Tetragonal Mn6NiAlC2 from first principles

This crystal was built from Mn6CuAlC2 (P4/mmm; itself made from Mn3ZnC by substitution) by replacing Cu by Ni.

How was it computed?
The DFT code relaxed the cell in PBEsol, with the DFT code's soft PAW datasets, plane waves to 420 eV, Gaussian smearing of 0.1 eV. A copy was also relaxed with the machine-learned potential PET-OMat-S and r2SCAN.

Computing times, on virtual CPUs of a shared Intel Xeon (Granite Rapids) server
Method | k-points | One run
PBEsol | 8×8×4 | 1.9 min on 2 CPUs
r2SCAN | 8×8×4 | 3 min on 2 CPUs
PET-OMat-S | n/a | under 1 s on 1 CPU
One run is the wall time to compute the 10-atom cell from scratch, at fixed geometry with those k-points, plus any analysis of its bands, orbitals and charges, which differs between methods.

The density of states is a broadened average over interpolated bands, and can be 20% or more from the value at the Fermi level itself. The formation energy's elemental references include diamond-cubic C and antiferromagnetic fcc Mn. Bulk Mn6NiAlC2 was computed with parallel spins. At its relaxed geometry under PBEsol, the lower of two antiparallel starts ends within 15 meV per magnetic atom, so the true order is left open.

What does the calculation predict?
Property | PBEsol | PET-OMat-S | r2SCAN
Formation energy (eV/atom) | −0.084 | −0.120 | n/a
Spin moment per atom (μB) | 0.96 | n/a | 1.93
Volume per atom (Å³) | 10.54 | 10.98 | n/a
Bulk modulus (GPa) | 199 | 109 | n/a
Density of states at E_F (states/eV per atom) | 0.92 | n/a | 0.39
Shear modulus (GPa) | 115 | 80 | n/a

It has no band gap in PBEsol, and the states at the Fermi level are mainly Mn d.

What is known of its stability?
At 0 K, PET-OMat-S finds no imaginary vibration in a supercell of 40 atoms.

Where are the atoms?
The crystal is tetragonal (P4/mmm). Its primitive cell in extended XYZ format, in Å:
10
Lattice="3.7404 0 0 0 3.7404 0 0 0 7.5332" pbc="T T T"
C 1.87 1.87 1.89
C 1.87 1.87 5.643
Al 0 0 3.767
Mn 1.87 1.87 0
Mn 1.87 0 1.91
Mn 0 1.87 1.91
Mn 1.87 1.87 3.767
Mn 1.87 0 5.623
Mn 0 1.87 5.623
Ni 0 0 0